Relaxed structures: Al2AsSb

A uniaxial stress strained Al2AsSb along [1-100]. Positive strain is tensile. Indices refer to the conventional cell of the ordered crystal (P3m1). The atoms and the rest of the lattice relaxed, so that the only stress is the imposed one.

Al2AsSb (P3m1), relaxed in LDA (VASP):
{"group": "P3m1", "cell": {"a": 4.151, "c": 13.69}, "sites": [["Al", "1b", "1/3", "2/3", 0.5168], ["Al", "1b", "1/3", "2/3", 0.9846], ["Al", "1c", "2/3", "1/3", 0.2508], ["Al", "1c", "2/3", "1/3", 0.7507], ["As", "1b", "1/3", "2/3", 0.6963], ["As", "1c", "2/3", "1/3", 0.9305], ["Sb", "1b", "1/3", "2/3", 0.1784], ["Sb", "1c", "2/3", "1/3", 0.4439]]}

Al2AsSb (P3m1), relaxed in PBE+D3 (SIESTA):
{"group": "P3m1", "cell": {"a": 4.214, "c": 13.893}, "sites": [["Al", "1b", "1/3", "2/3", 0.5158], ["Al", "1b", "1/3", "2/3", 0.9857], ["Al", "1c", "2/3", "1/3", 0.2508], ["Al", "1c", "2/3", "1/3", 0.7507], ["As", "1b", "1/3", "2/3", 0.6955], ["As", "1c", "2/3", "1/3", 0.9307], ["Sb", "1b", "1/3", "2/3", 0.1791], ["Sb", "1c", "2/3", "1/3", 0.4437]]}

Al2AsSb (P3m1), -1% uniaxial strain along [1-100], relaxed in LDA (VASP):
{"group": "Cm", "cell": {"a": 7.117, "b": 4.165, "c": 13.712, "beta": 90.0}, "sites": [["Al", "2a", 0.1661, 0.5, 0.7509], ["Al", "2a", 0.1664, 0.5, 0.251], ["Al", "2a", 0.3334, 0, 0.517], ["Al", "2a", 0.3341, 0, 0.9848], ["As", "2a", 0.1688, 0.5, 0.9304], ["As", "2a", 0.3315, 0, 0.6961], ["Sb", "2a", 0.1686, 0.5, 0.4437], ["Sb", "2a", 0.3312, 0, 0.1781]]}

Al2AsSb (P3m1), -1% uniaxial strain along [1-100], relaxed in PBE+D3 (SIESTA):
{"group": "Cm", "cell": {"a": 7.226, "b": 4.229, "c": 13.913, "beta": 90.0}, "sites": [["Al", "2a", 0.1661, 0.5, 0.7508], ["Al", "2a", 0.1662, 0.5, 0.251], ["Al", "2a", 0.3336, 0, 0.516], ["Al", "2a", 0.334, 0, 0.9858], ["As", "2a", 0.1687, 0.5, 0.9306], ["As", "2a", 0.3315, 0, 0.6954], ["Sb", "2a", 0.1687, 0.5, 0.4435], ["Sb", "2a", 0.3311, 0, 0.1789]]}

Al2AsSb (P3m1), +1% uniaxial strain along [1-100], relaxed in LDA (VASP):
{"group": "Cm", "cell": {"a": 7.261, "b": 4.137, "c": 13.667, "beta": 90.0}, "sites": [["Al", "2a", 0.1667, 0.5, 0.5165], ["Al", "2a", 0.1673, 0.5, 0.9845], ["Al", "2a", 0.3328, 0, 0.7506], ["Al", "2a", 0.3332, 0, 0.2506], ["As", "2a", 0.1649, 0.5, 0.6964], ["As", "2a", 0.3352, 0, 0.9307], ["Sb", "2a", 0.1648, 0.5, 0.1786], ["Sb", "2a", 0.3351, 0, 0.4441]]}

Al2AsSb (P3m1), +1% uniaxial strain along [1-100], relaxed in PBE+D3 (SIESTA):
{"group": "Cm", "cell": {"a": 7.372, "b": 4.201, "c": 13.872, "beta": 90.0}, "sites": [["Al", "2a", 0.1668, 0.5, 0.5155], ["Al", "2a", 0.1674, 0.5, 0.9855], ["Al", "2a", 0.3327, 0, 0.7505], ["Al", "2a", 0.3331, 0, 0.2506], ["As", "2a", 0.1649, 0.5, 0.6956], ["As", "2a", 0.3352, 0, 0.9309], ["Sb", "2a", 0.1648, 0.5, 0.1794], ["Sb", "2a", 0.3351, 0, 0.4439]]}

Al2AsSb (P3m1), +2% uniaxial strain along [1-100], relaxed in LDA (VASP):
{"group": "Cm", "cell": {"a": 7.333, "b": 4.124, "c": 13.642, "beta": 90.0}, "sites": [["Al", "2a", 0.1668, 0.5, 0.5163], ["Al", "2a", 0.1681, 0.5, 0.9844], ["Al", "2a", 0.3322, 0, 0.7504], ["Al", "2a", 0.3329, 0, 0.2504], ["As", "2a", 0.1633, 0.5, 0.6965], ["As", "2a", 0.337, 0, 0.9309], ["Sb", "2a", 0.1629, 0.5, 0.1789], ["Sb", "2a", 0.3368, 0, 0.4443]]}

Al2AsSb (P3m1), +2% uniaxial strain along [1-100], relaxed in r2SCAN (VASP):
{"group": "Cm", "cell": {"a": 7.387, "b": 4.157, "c": 13.757, "beta": 90.0}, "sites": [["Al", "2a", 0.1666, 0.5, 0.5163], ["Al", "2a", 0.1679, 0.5, 0.9846], ["Al", "2a", 0.3323, 0, 0.7506], ["Al", "2a", 0.3332, 0, 0.2504], ["As", "2a", 0.1637, 0.5, 0.6961], ["As", "2a", 0.3365, 0, 0.9306], ["Sb", "2a", 0.1634, 0.5, 0.1792], ["Sb", "2a", 0.3364, 0, 0.4444]]}

Al2AsSb (P3m1), +2% uniaxial strain along [1-100], relaxed in PBE+D3 (SIESTA):
{"group": "Cm", "cell": {"a": 7.445, "b": 4.188, "c": 13.85, "beta": 90.0}, "sites": [["Al", "2a", 0.1671, 0.5, 0.4847], ["Al", "2a", 0.1681, 0.5, 0.0146], ["Al", "2a", 0.3321, 0, 0.2496], ["Al", "2a", 0.3328, 0, 0.7496], ["As", "2a", 0.1632, 0.5, 0.3043], ["As", "2a", 0.3369, 0, 0.0689], ["Sb", "2a", 0.1629, 0.5, 0.8204], ["Sb", "2a", 0.337, 0, 0.5559]]}

Al2AsSb (P3m1), +2% uniaxial strain along [1-100], other dimensions held, relaxed in LDA (VASP):
{"group": "Cm", "cell": {"a": 7.333, "b": 4.151, "c": 13.69, "beta": 90.0}, "sites": [["Al", "2a", 0.1667, 0.5, 0.4838], ["Al", "2a", 0.1676, 0.5, 0.0155], ["Al", "2a", 0.3325, 0, 0.2496], ["Al", "2a", 0.3332, 0, 0.7496], ["As", "2a", 0.1642, 0.5, 0.3036], ["As", "2a", 0.336, 0, 0.0692], ["Sb", "2a", 0.164, 0.5, 0.821], ["Sb", "2a", 0.3359, 0, 0.5557]]}

Al2AsSb (P3m1), +2% uniaxial strain along [1-100], other dimensions held, relaxed in PBE+D3 (SIESTA):
{"group": "Cm", "cell": {"a": 7.445, "b": 4.214, "c": 13.893, "beta": 90.0}, "sites": [["Al", "2a", 0.167, 0.5, 0.4848], ["Al", "2a", 0.1677, 0.5, 0.0145], ["Al", "2a", 0.3323, 0, 0.2496], ["Al", "2a", 0.3331, 0, 0.7496], ["As", "2a", 0.164, 0.5, 0.3044], ["As", "2a", 0.3359, 0, 0.0689], ["Sb", "2a", 0.164, 0.5, 0.8202], ["Sb", "2a", 0.3361, 0, 0.5559]]}
